Relaxed structures: CaPbB4C4

One point defect at a time was put into CaPbB4C4: Ca-on-Pb antisite; Pb-on-Ca antisite; Ca interstitial. The perfect cell has 40 atoms. Its lattice was held, and the atoms relaxed.

A neutral Ca-on-Pb antisite in CaPbB4C4 (I422), 40-atom cell, relaxed in PBE (GPAW):
{"group": "I422", "cell": {"a": 7.61, "c": 16.178}, "sites": [["B", "16k", 0.1097, 0.2493, 0.6198], ["B", "16k", 0.1106, 0.2506, 0.1242], ["C", "16k", 0.0921, 0.2506, 0.8745], ["C", "16k", 0.0923, 0.249, 0.3822], ["Ca", "2b", 0, 0, 0.5], ["Ca", "4c", 0, 0.5, 0], ["Ca", "4e", 0, 0, 0.2494], ["Pb", "2a", 0, 0, 0], ["Pb", "4d", 0, 0.5, 0.25]]}

A neutral Pb-on-Ca antisite in CaPbB4C4 (I422), 40-atom cell, relaxed in PBE (GPAW):
{"group": "I422", "cell": {"a": 7.61, "c": 16.178}, "sites": [["B", "16k", 0.1096, 0.2503, 0.8744], ["B", "16k", 0.1109, 0.2503, 0.3715], ["C", "16k", 0.0921, 0.2517, 0.6298], ["C", "16k", 0.0927, 0.2496, 0.1249], ["Ca", "2a", 0, 0, 0], ["Ca", "4d", 0, 0.5, 0.25], ["Pb", "2b", 0, 0, 0.5], ["Pb", "4c", 0, 0.5, 0], ["Pb", "4e", 0, 0, 0.2474]]}

A neutral Ca interstitial in CaPbB4C4 (I422), 40-atom cell, relaxed in PBE (GPAW):
{"group": "F222", "cell": {"a": 10.762, "b": 10.762, "c": 16.178}, "sites": [["B", "16k", 0.0692, 0.0696, 0.3773], ["B", "16k", 0.0699, 0.0709, 0.8752], ["B", "16k", 0.1791, 0.1785, 0.6122], ["B", "16k", 0.1801, 0.1795, 0.1245], ["C", "16k", 0.0793, 0.0783, 0.1262], ["C", "16k", 0.0793, 0.0786, 0.622], ["C", "16k", 0.1705, 0.1712, 0.3748], ["C", "16k", 0.1706, 0.172, 0.8857], ["Ca", "4d", 0.25, 0.25, 0.75], ["Ca", "8f", 0, 0.2467, 0], ["Ca", "8i", 0.25, 0.0245, 0.25], ["Pb", "8e", 0.2492, 0, 0], ["Pb", "8j", 0.0308, 0.25, 0.25]]}
